Relaxed structures: Cs2HfCl4Br2

In Cs2HfCl4Br2, every Cs atom was replaced by Na, Rb or Tl. Each began in the structure of Cs2HfCl4Br2, and the atoms and the lattice relaxed within its symmetry.

Cs2HfCl4Br2 (C2/m), relaxed in HSE06 (VASP):
{"group": "C2/m", "cell": {"a": 13.048, "b": 7.516, "c": 6.387, "beta": 90.87}, "sites": [["Br", "4i", 0.1667, 0, 0.2347], ["Cl", "8j", 0.0754, 0.2318, 0.7834], ["Cs", "4i", 0.1654, 0.5, 0.2482], ["Hf", "2a", 0, 0, 0]]}

Cs2HfCl4Br2 (C2/m), relaxed in PBEsol (VASP):
{"group": "C2/m", "cell": {"a": 12.733, "b": 7.318, "c": 6.108, "beta": 90.55}, "sites": [["Br", "4i", 0.1683, 0, 0.7606], ["Cl", "8j", 0.0784, 0.2376, 0.2278], ["Cs", "4i", 0.1629, 0.5, 0.7446], ["Hf", "2a", 0, 0, 0]]}

Cs2HfCl4Br2 (C2/m), relaxed in r2SCAN (VASP):
{"group": "C2/m", "cell": {"a": 12.915, "b": 7.415, "c": 6.169, "beta": 90.84}, "sites": [["Br", "4i", 0.1671, 0, 0.7643], ["Cl", "8j", 0.0776, 0.2356, 0.2273], ["Cs", "4i", 0.1625, 0.5, 0.7371], ["Hf", "2a", 0, 0, 0]]}

Cs2HfCl4Br2 (C2/m), relaxed in LDA (SIESTA):
{"group": "C2/m", "cell": {"a": 12.367, "b": 7.113, "c": 5.824, "beta": 91.22}, "sites": [["Br", "4i", 0.1699, 0, 0.7522], ["Cl", "8j", 0.0814, 0.2432, 0.2376], ["Cs", "4i", 0.1609, 0.5, 0.7449], ["Hf", "2a", 0, 0, 0]]}

Na2HfCl4Br2 (C2/m), unstable to distortion according to a learned potential, relaxed in PBEsol (VASP):
{"group": "C2/m", "cell": {"a": 12.916, "b": 6.808, "c": 6.038, "beta": 104.35}, "sites": [["Br", "4i", 0.1719, 0, 0.8471], ["Cl", "8j", 0.0759, 0.2559, 0.272], ["Hf", "2a", 0, 0, 0], ["Na", "4i", 0.1119, 0.5, 0.8696]]}

Na2HfCl4Br2 (C2/m), unstable to distortion according to a learned potential, relaxed in r2SCAN (VASP):
{"group": "C2/m", "cell": {"a": 13.017, "b": 6.876, "c": 6.085, "beta": 105.4}, "sites": [["Br", "4i", 0.1714, 0, 0.8525], ["Cl", "8j", 0.0763, 0.2554, 0.2724], ["Hf", "2a", 0, 0, 0], ["Na", "4i", 0.1101, 0.5, 0.876]]}

Rb2HfCl4Br2 (C2/m), relaxed in PBEsol (VASP):
{"group": "C2/m", "cell": {"a": 12.637, "b": 7.226, "c": 7.251, "beta": 124.95}, "sites": [["Br", "4i", 0.2489, 0.5, 0.7276], ["Cl", "8j", 0.0106, 0.2378, 0.7739], ["Hf", "2a", 0, 0, 0], ["Rb", "4i", 0.2499, 0, 0.7594]]}

Rb2HfCl4Br2 (C2/m), relaxed in r2SCAN (VASP):
{"group": "C2/m", "cell": {"a": 12.755, "b": 7.298, "c": 7.304, "beta": 124.91}, "sites": [["Br", "4i", 0.2498, 0.5, 0.7401], ["Cl", "8j", 0.0048, 0.2365, 0.7687], ["Hf", "2a", 0, 0, 0], ["Rb", "4i", 0.25, 0.5, 0.2457]]}

Tl2HfCl4Br2 (C2/m), relaxed in r2SCAN (VASP):
{"group": "C2/m", "cell": {"a": 12.724, "b": 7.099, "c": 7.199, "beta": 124.35}, "sites": [["Br", "4i", 0.247, 0, 0.1946], ["Cl", "8j", 0.025, 0.242, 0.2623], ["Hf", "2a", 0, 0, 0], ["Tl", "4i", 0.2481, 0, 0.7249]]}

Tl2HfCl4Br2 (C2/m), relaxed in LDA (SIESTA):
{"group": "C2/m", "cell": {"a": 12.127, "b": 6.802, "c": 6.864, "beta": 123.7}, "sites": [["Br", "4i", 0.2454, 0.5, 0.7894], ["Cl", "8j", 0.0191, 0.2494, 0.2663], ["Hf", "2a", 0, 0, 0], ["Tl", "4i", 0.2458, 0, 0.7228]]}

Rb2HfCl4Br2 (C2/m), held on the lattice of Cs2HfCl4Br2, relaxed in HSE06 (VASP):
{"group": "C2/m", "cell": {"a": 13.048, "b": 7.517, "c": 6.381, "beta": 90.88}, "sites": [["Br", "4i", 0.1668, 0, 0.2359], ["Cl", "8j", 0.0755, 0.2326, 0.7844], ["Hf", "2a", 0, 0, 0], ["Rb", "4i", 0.1653, 0.5, 0.2119]]}

Rb2HfCl4Br2 (C2/m), held on the lattice of Cs2HfCl4Br2, relaxed in PBEsol (VASP):
{"group": "C2/m", "cell": {"a": 12.733, "b": 7.319, "c": 6.108, "beta": 90.54}, "sites": [["Br", "4i", 0.1705, 0, 0.7651], ["Cl", "8j", 0.0766, 0.2384, 0.2294], ["Hf", "2a", 0, 0, 0], ["Rb", "4i", 0.1604, 0.5, 0.7699]]}

Rb2HfCl4Br2 (C2/m), held on the lattice of Cs2HfCl4Br2, relaxed in r2SCAN (VASP):
{"group": "C2/m", "cell": {"a": 12.914, "b": 7.415, "c": 6.17, "beta": 90.84}, "sites": [["Br", "4i", 0.1696, 0, 0.7694], ["Cl", "8j", 0.0757, 0.2367, 0.229], ["Hf", "2a", 0, 0, 0], ["Rb", "4i", 0.1606, 0.5, 0.7599]]}

Rb2HfCl4Br2 (C2/m), held on the lattice of Cs2HfCl4Br2, relaxed in LDA (SIESTA):
{"group": "C2/m", "cell": {"a": 12.365, "b": 7.113, "c": 5.825, "beta": 91.23}, "sites": [["Br", "4i", 0.1736, 0, 0.7598], ["Cl", "8j", 0.0786, 0.2444, 0.2407], ["Hf", "2a", 0, 0, 0], ["Rb", "4i", 0.1589, 0.5, 0.7554]]}
